Relaxed structures: Bi2SbTe3

In Bi2SbTe3, every Sb atom was replaced by As or Nb. Each began in the structure of Bi2SbTe3, and the atoms and the lattice relaxed within its symmetry.

Bi2SbTe3 (P-3m1), unstable to distortion according to a learned potential, relaxed in PBEsol (VASP):
{"group": "P-3m1", "cell": {"a": 4.75, "c": 9.578}, "sites": [["Bi", "2d", "1/3", "2/3", 0.6726], ["Sb", "1a", 0, 0, 0], ["Te", "1b", 0, 0, 0.5], ["Te", "2d", "1/3", "2/3", 0.1601]]}

Bi2SbTe3 (P-3m1), unstable to distortion according to a learned potential, relaxed in rev-vdW-DF2 (CP2K):
{"group": "P-3m1", "cell": {"a": 4.799, "c": 10.197}, "sites": [["Bi", "2d", "1/3", "2/3", 0.6716], ["Sb", "1a", 0, 0, 0], ["Te", "1b", 0, 0, 0.5], ["Te", "2d", "1/3", "2/3", 0.1612]]}

Bi2AsTe3 (P-3m1), unstable to distortion according to a learned potential, relaxed in PBEsol (VASP):
{"group": "P-3m1", "cell": {"a": 4.385, "c": 10.801}, "sites": [["As", "1a", 0, 0, 0], ["Bi", "2d", "1/3", "2/3", 0.6809], ["Te", "1b", 0, 0, 0.5], ["Te", "2d", "1/3", "2/3", 0.1452]]}

Bi2AsTe3 (P-3m1), unstable to distortion according to a learned potential, relaxed in rev-vdW-DF2 (CP2K):
{"group": "P-3m1", "cell": {"a": 4.491, "c": 11.041}, "sites": [["As", "1a", 0, 0, 0], ["Bi", "2d", "1/3", "2/3", 0.6803], ["Te", "1b", 0, 0, 0.5], ["Te", "2d", "1/3", "2/3", 0.1463]]}

Bi2NbTe3 (P-3m1), unstable to distortion according to a learned potential, relaxed in rev-vdW-DF2 (CP2K) (doubtful: it relaxed to a cell whose proportions differ from the given one's by over 8%):
{"group": "P-3m1", "cell": {"a": 4.723, "c": 9.618}, "sites": [["Bi", "2d", "1/3", "2/3", 0.6892], ["Nb", "1a", 0, 0, 0], ["Te", "1b", 0, 0, 0.5], ["Te", "2d", "1/3", "2/3", 0.1161]]}

Bi2NbTe3 (P-3m1), held on the lattice of Bi2SbTe3, relaxed in PBEsol (VASP) (doubtful):
{"group": "P-3m1", "cell": {"a": 4.748, "c": 9.587}, "sites": [["Bi", "2d", "1/3", "2/3", 0.7007], ["Nb", "1a", 0, 0, 0], ["Te", "1b", 0, 0, 0.5], ["Te", "2d", "1/3", "2/3", 0.1046]]}

Bi2NbTe3 (P-3m1), held on the lattice of Bi2SbTe3, relaxed in rev-vdW-DF2 (CP2K):
{"group": "P-3m1", "cell": {"a": 4.799, "c": 10.197}, "sites": [["Bi", "2d", "1/3", "2/3", 0.6853], ["Nb", "1a", 0, 0, 0], ["Te", "1b", 0, 0, 0.5], ["Te", "2d", "1/3", "2/3", 0.1121]]}
